Relaxed structures: In7AlP4As4

One point defect at a time was put into In7AlP4As4: P vacancy (next to 4 In); In-on-As antisite (next to 1 Al and 3 In). The perfect cell has 32 atoms. Its lattice was held, and the atoms relaxed.

A neutral P vacancy (next to 4 In) in In7AlP4As4 (Cmm2), 32-atom cell, spin-polarized, relaxed in r2SCAN:
31
Lattice="0 -8.3988 0 -8.421 0 0 4.2105 4.1994 -11.9089" pbc="T T T"
As -2.166 -4.209 -11.844
As 2.166 -4.209 -11.844
In -2.083 -2.009 -10.359
In 2.083 -2.009 -10.359
In -2.064 2.006 -10.313
In 2.064 2.006 -10.313
P -4.21 -1.976 -8.891
P -4.21 1.945 -8.86
P 0 -2.231 -8.85
P 0 2.109 -8.764
In -4.21 -4.222 -7.532
Al 0 -4.233 -7.504
Al -4.21 -0.037 -7.461
In 0 -0.123 -7.349
As -2.015 -4.236 -6.066
As 2.015 -4.236 -6.066
As -6.166 -0.175 -5.934
As -2.255 -0.175 -5.934
In -6.338 -6.369 -4.522
In -2.083 -6.369 -4.522
In -6.191 -2.293 -4.25
In -2.23 -2.293 -4.25
P -4.21 -6.142 -3.088
P 0 -6.272 -3.012
P 0 -2.135 -2.978
In -4.21 -3.681 -2.126
In 0 0.009 -1.61
In 0 -4.184 -1.434
In -4.21 -7.82 -1.222
As -6.13 -4.157 -0.139
As -2.291 -4.157 -0.139

A neutral P vacancy (next to 4 In) in In7AlP4As4 (Cmm2), 32-atom cell, spin-polarized, relaxed in PBEsol:
31
Lattice="0 -8.3716 0 -8.385 0 0 4.1925 4.1858 -11.8561" pbc="T T T"
As -2.162 -4.203 -11.789
As 2.162 -4.203 -11.789
In -2.07 -2.004 -10.32
In 2.07 -2.004 -10.32
In -2.051 1.99 -10.267
In 2.051 1.99 -10.267
P -4.192 -1.969 -8.861
P 0 -2.22 -8.812
P -4.192 1.944 -8.828
P 0 2.091 -8.718
In -4.192 -4.206 -7.508
Al 0 -4.219 -7.473
Al -4.192 -0.033 -7.431
In 0 -0.128 -7.308
As -2.013 -4.217 -6.034
As 2.013 -4.217 -6.034
As -6.138 -0.182 -5.896
As -2.247 -0.182 -5.896
In -6.31 -6.348 -4.499
In -2.075 -6.348 -4.499
In -6.151 -2.288 -4.217
In -2.234 -2.288 -4.217
P -4.192 -6.106 -3.071
P 0 -6.242 -2.997
P 0 -2.133 -2.965
In -4.192 -3.648 -2.138
In 0 0.011 -1.611
In 0 -4.168 -1.419
In -4.192 -7.792 -1.216
As -6.085 -4.146 -0.152
As -2.3 -4.146 -0.152

A neutral In-on-As antisite (next to 1 Al and 3 In) in In7AlP4As4 (Cmm2), 32-atom cell, relaxed in r2SCAN:
32
Lattice="0 -8.3988 0 -8.421 0 0 4.2105 4.1994 -11.9089" pbc="T T T"
As 2.108 -4.199 -11.872
As -2.098 0 -11.875
As 2.07 0 -11.775
In -2.065 -2.154 -10.392
In -2.065 2.154 -10.392
In 2.108 -2.124 -10.278
In 2.108 2.124 -10.278
P -4.142 -2.058 -8.905
P -4.142 2.058 -8.905
P -0.016 -2.218 -8.843
P -0.016 2.218 -8.843
Al -4.057 0 -7.713
In -4.182 -4.199 -7.462
Al -0.003 -4.199 -7.504
In -0.092 0 -7.5
As -1.984 -4.199 -6.05
In -6.114 0 -6.098
As 2.007 -4.199 -6.048
As -2.261 0 -6.023
In -2.13 -6.274 -4.474
In -2.13 -2.125 -4.474
In -6.377 -6.244 -4.367
In -6.377 -2.155 -4.367
P -4.208 -6.251 -2.988
P -0.071 -6.265 -2.951
P -4.208 -2.148 -2.988
P -0.071 -2.133 -2.951
In -4.168 0 -1.585
In -4.185 -4.199 -1.476
In -0.032 0 -1.549
In -0.061 -4.199 -1.438
As -6.3 0 -0.089

A neutral In-on-As antisite (next to 1 Al and 3 In) in In7AlP4As4 (Cmm2), 32-atom cell, relaxed in PBEsol:
32
Lattice="0 -8.3716 0 -8.385 0 0 4.1925 4.1858 -11.8561" pbc="T T T"
As 2.096 -4.186 -11.819
As -2.092 0 -11.821
As 2.061 0 -11.721
In -2.053 -2.15 -10.346
In -2.053 2.15 -10.346
In 2.097 -2.117 -10.229
In 2.097 2.117 -10.229
P -4.124 -2.06 -8.868
P -4.124 2.06 -8.868
P -0.017 -2.2 -8.8
P -0.017 2.2 -8.8
Al -4.033 0 -7.693
Al 0 -4.186 -7.477
In -0.089 0 -7.452
In -4.163 -4.186 -7.425
In -6.076 0 -6.07
As -1.974 -4.186 -6.02
As 2.002 -4.186 -6.019
As -2.256 0 -5.988
In -2.124 -6.252 -4.45
In -6.352 -6.225 -4.35
In -6.352 -2.146 -4.35
In -2.124 -2.12 -4.45
P -4.195 -6.23 -2.977
P -4.195 -2.142 -2.977
P -0.072 -6.246 -2.939
P -0.072 -2.126 -2.939
In -4.148 0 -1.587
In -4.168 -4.186 -1.471
In -0.034 0 -1.545
In -0.062 -4.186 -1.435
As -6.271 0 -0.093
